Relaxed structures: LuCuSi

Biaxial strain was applied to LuCuSi in the (0001) plane. Positive strain is tensile. The atoms and the rest of the lattice relaxed, so that the only stress is the imposed one.

LuCuSi (P63mc), relaxed in r2SCAN (our DFT code):
{"group": "P6_3mc", "cell": {"a": 4.11, "c": 7.013}, "sites": [["Cu", "2b", "1/3", "2/3", 0.1995], ["Lu", "2a", 0, 0, 0.4803], ["Si", "2b", "1/3", "2/3", 0.7515]]}

LuCuSi (P63mc), relaxed in PBEsol (our DFT code):
{"group": "P6_3mc", "cell": {"a": 4.106, "c": 6.835}, "sites": [["Cu", "2b", "1/3", "2/3", 0.1948], ["Lu", "2a", 0, 0, 0.4815], ["Si", "2b", "1/3", "2/3", 0.755]]}

LuCuSi (P63mc), relaxed in LDA (GPAW):
{"group": "P6_3mc", "cell": {"a": 4.075, "c": 6.732}, "sites": [["Cu", "2b", "1/3", "2/3", 0.1915], ["Lu", "2a", 0, 0, 0.4825], ["Si", "2b", "1/3", "2/3", 0.7572]]}

LuCuSi (P63mc), relaxed in r2SCAN+SOC (our DFT code):
{"group": "P6_3mc", "cell": {"a": 4.111, "c": 6.988}, "sites": [["Cu", "2b", "1/3", "2/3", 0.1983], ["Lu", "2a", 0, 0, 0.4806], ["Si", "2b", "1/3", "2/3", 0.7524]]}

LuCuSi (P63mc), relaxed in HSE06 (our DFT code):
{"group": "P6_3mc", "cell": {"a": 4.153, "c": 7.031}, "sites": [["Cu", "2b", "1/3", "2/3", 0.1999], ["Lu", "2a", 0, 0, 0.4792], ["Si", "2b", "1/3", "2/3", 0.7521]]}

LuCuSi (P63mc), relaxed in HSEsol (our DFT code):
{"group": "P6_3mc", "cell": {"a": 4.126, "c": 6.883}, "sites": [["Cu", "2b", "1/3", "2/3", 0.1938], ["Lu", "2a", 0, 0, 0.4807], ["Si", "2b", "1/3", "2/3", 0.7568]]}

LuCuSi (P63mc), relaxed in WC (SIESTA):
{"group": "P6_3mc", "cell": {"a": 4.127, "c": 6.813}, "sites": [["Cu", "2b", "1/3", "2/3", 0.1925], ["Lu", "2a", 0, 0, 0.4815], ["Si", "2b", "1/3", "2/3", 0.7573]]}

LuCuSi (P63mc), +1% biaxial strain in the (0001) plane, relaxed in r2SCAN (our DFT code):
{"group": "P6_3mc", "cell": {"a": 4.151, "c": 6.909}, "sites": [["Cu", "2b", "1/3", "2/3", 0.1935], ["Lu", "2a", 0, 0, 0.4816], ["Si", "2b", "1/3", "2/3", 0.7561]]}

LuCuSi (P63mc), +1% biaxial strain in the (0001) plane, relaxed in PBEsol (our DFT code):
{"group": "P6_3mc", "cell": {"a": 4.147, "c": 6.761}, "sites": [["Cu", "2b", "1/3", "2/3", 0.1915], ["Lu", "2a", 0, 0, 0.4823], ["Si", "2b", "1/3", "2/3", 0.7575]]}

LuCuSi (P63mc), +1% biaxial strain in the (0001) plane, relaxed in LDA (GPAW):
{"group": "P6_3mc", "cell": {"a": 4.115, "c": 6.665}, "sites": [["Cu", "2b", "1/3", "2/3", 0.1887], ["Lu", "2a", 0, 0, 0.4834], ["Si", "2b", "1/3", "2/3", 0.7592]]}

LuCuSi (P63mc), +1% biaxial strain in the (0001) plane, relaxed in r2SCAN+SOC (our DFT code):
{"group": "P6_3mc", "cell": {"a": 4.151, "c": 6.893}, "sites": [["Cu", "2b", "1/3", "2/3", 0.1929], ["Lu", "2a", 0, 0, 0.4818], ["Si", "2b", "1/3", "2/3", 0.7566]]}

LuCuSi (P63mc), +1% biaxial strain in the (0001) plane, relaxed in HSE06 (our DFT code):
{"group": "P6_3mc", "cell": {"a": 4.194, "c": 6.944}, "sites": [["Cu", "2b", "1/3", "2/3", 0.1944], ["Lu", "2a", 0, 0, 0.4803], ["Si", "2b", "1/3", "2/3", 0.7566]]}

LuCuSi (P63mc), +1% biaxial strain in the (0001) plane, relaxed in WC (SIESTA):
{"group": "P6_3mc", "cell": {"a": 4.168, "c": 6.747}, "sites": [["Cu", "2b", "1/3", "2/3", 0.1898], ["Lu", "2a", 0, 0, 0.4822], ["Si", "2b", "1/3", "2/3", 0.7593]]}

LuCuSi (P63mc), +2% biaxial strain in the (0001) plane, relaxed in r2SCAN (our DFT code):
{"group": "P6_3mc", "cell": {"a": 4.193, "c": 6.832}, "sites": [["Cu", "2b", "1/3", "2/3", 0.1893], ["Lu", "2a", 0, 0, 0.4828], ["Si", "2b", "1/3", "2/3", 0.7592]]}

LuCuSi (P63mc), +2% biaxial strain in the (0001) plane, relaxed in PBEsol (our DFT code):
{"group": "P6_3mc", "cell": {"a": 4.188, "c": 6.698}, "sites": [["Cu", "2b", "1/3", "2/3", 0.1887], ["Lu", "2a", 0, 0, 0.4831], ["Si", "2b", "1/3", "2/3", 0.7595]]}

LuCuSi (P63mc), +2% biaxial strain in the (0001) plane, relaxed in LDA (GPAW):
{"group": "P6_3mc", "cell": {"a": 4.156, "c": 6.606}, "sites": [["Cu", "2b", "1/3", "2/3", 0.1861], ["Lu", "2a", 0, 0, 0.4842], ["Si", "2b", "1/3", "2/3", 0.7611]]}

LuCuSi (P63mc), +2% biaxial strain in the (0001) plane, relaxed in r2SCAN+SOC (our DFT code):
{"group": "P6_3mc", "cell": {"a": 4.192, "c": 6.816}, "sites": [["Cu", "2b", "1/3", "2/3", 0.1886], ["Lu", "2a", 0, 0, 0.4829], ["Si", "2b", "1/3", "2/3", 0.7597]]}

LuCuSi (P63mc), +2% biaxial strain in the (0001) plane, relaxed in HSE06 (our DFT code):
{"group": "P6_3mc", "cell": {"a": 4.236, "c": 6.876}, "sites": [["Cu", "2b", "1/3", "2/3", 0.1905], ["Lu", "2a", 0, 0, 0.4812], ["Si", "2b", "1/3", "2/3", 0.7595]]}

LuCuSi (P63mc), +2% biaxial strain in the (0001) plane, relaxed in WC (SIESTA):
{"group": "P6_3mc", "cell": {"a": 4.209, "c": 6.689}, "sites": [["Cu", "2b", "1/3", "2/3", 0.1873], ["Lu", "2a", 0, 0, 0.4829], ["Si", "2b", "1/3", "2/3", 0.7611]]}

LuCuSi (P63mc), +3% biaxial strain in the (0001) plane, relaxed in r2SCAN (our DFT code):
{"group": "P6_3mc", "cell": {"a": 4.234, "c": 6.767}, "sites": [["Cu", "2b", "1/3", "2/3", 0.1856], ["Lu", "2a", 0, 0, 0.4838], ["Si", "2b", "1/3", "2/3", 0.7619]]}

LuCuSi (P63mc), +3% biaxial strain in the (0001) plane, relaxed in PBEsol (our DFT code):
{"group": "P6_3mc", "cell": {"a": 4.229, "c": 6.641}, "sites": [["Cu", "2b", "1/3", "2/3", 0.186], ["Lu", "2a", 0, 0, 0.4839], ["Si", "2b", "1/3", "2/3", 0.7613]]}

LuCuSi (P63mc), +3% biaxial strain in the (0001) plane, relaxed in LDA (GPAW):
{"group": "P6_3mc", "cell": {"a": 4.197, "c": 6.554}, "sites": [["Cu", "2b", "1/3", "2/3", 0.1836], ["Lu", "2a", 0, 0, 0.485], ["Si", "2b", "1/3", "2/3", 0.7627]]}

LuCuSi (P63mc), +3% biaxial strain in the (0001) plane, relaxed in r2SCAN+SOC (our DFT code):
{"group": "P6_3mc", "cell": {"a": 4.233, "c": 6.754}, "sites": [["Cu", "2b", "1/3", "2/3", 0.1851], ["Lu", "2a", 0, 0, 0.484], ["Si", "2b", "1/3", "2/3", 0.7622]]}

LuCuSi (P63mc), +3% biaxial strain in the (0001) plane, relaxed in HSE06 (our DFT code):
{"group": "P6_3mc", "cell": {"a": 4.277, "c": 6.82}, "sites": [["Cu", "2b", "1/3", "2/3", 0.1874], ["Lu", "2a", 0, 0, 0.4821], ["Si", "2b", "1/3", "2/3", 0.7618]]}

LuCuSi (P63mc), +3% biaxial strain in the (0001) plane, relaxed in HSEsol (our DFT code):
{"group": "P6_3mc", "cell": {"a": 4.249, "c": 6.712}, "sites": [["Cu", "2b", "1/3", "2/3", 0.185], ["Lu", "2a", 0, 0, 0.4833], ["Si", "2b", "1/3", "2/3", 0.763]]}

LuCuSi (P63mc), +3% biaxial strain in the (0001) plane, relaxed in WC (SIESTA):
{"group": "P6_3mc", "cell": {"a": 4.251, "c": 6.64}, "sites": [["Cu", "2b", "1/3", "2/3", 0.1851], ["Lu", "2a", 0, 0, 0.4836], ["Si", "2b", "1/3", "2/3", 0.7626]]}

LuCuSi (P63mc), +3% biaxial strain in the (0001) plane, other dimensions held, relaxed in r2SCAN (our DFT code):
{"group": "P6_3mc", "cell": {"a": 4.234, "c": 7.013}, "sites": [["Cu", "2b", "1/3", "2/3", 0.1925], ["Lu", "2a", 0, 0, 0.4819], ["Si", "2b", "1/3", "2/3", 0.7569]]}

LuCuSi (P63mc), +3% biaxial strain in the (0001) plane, other dimensions held, relaxed in PBEsol (our DFT code):
{"group": "P6_3mc", "cell": {"a": 4.229, "c": 6.836}, "sites": [["Cu", "2b", "1/3", "2/3", 0.1894], ["Lu", "2a", 0, 0, 0.4829], ["Si", "2b", "1/3", "2/3", 0.759]]}

LuCuSi (P63mc), +3% biaxial strain in the (0001) plane, other dimensions held, relaxed in LDA (GPAW):
{"group": "P6_3mc", "cell": {"a": 4.197, "c": 6.732}, "sites": [["Cu", "2b", "1/3", "2/3", 0.1863], ["Lu", "2a", 0, 0, 0.4841], ["Si", "2b", "1/3", "2/3", 0.7609]]}

LuCuSi (P63mc), +3% biaxial strain in the (0001) plane, other dimensions held, relaxed in r2SCAN+SOC (our DFT code):
{"group": "P6_3mc", "cell": {"a": 4.233, "c": 6.992}, "sites": [["Cu", "2b", "1/3", "2/3", 0.1916], ["Lu", "2a", 0, 0, 0.4821], ["Si", "2b", "1/3", "2/3", 0.7576]]}

LuCuSi (P63mc), +3% biaxial strain in the (0001) plane, other dimensions held, relaxed in HSE06 (our DFT code):
{"group": "P6_3mc", "cell": {"a": 4.277, "c": 7.028}, "sites": [["Cu", "2b", "1/3", "2/3", 0.1934], ["Lu", "2a", 0, 0, 0.4803], ["Si", "2b", "1/3", "2/3", 0.7576]]}

LuCuSi (P63mc), +3% biaxial strain in the (0001) plane, other dimensions held, relaxed in WC (SIESTA):
{"group": "P6_3mc", "cell": {"a": 4.251, "c": 6.813}, "sites": [["Cu", "2b", "1/3", "2/3", 0.1874], ["Lu", "2a", 0, 0, 0.4829], ["Si", "2b", "1/3", "2/3", 0.761]]}
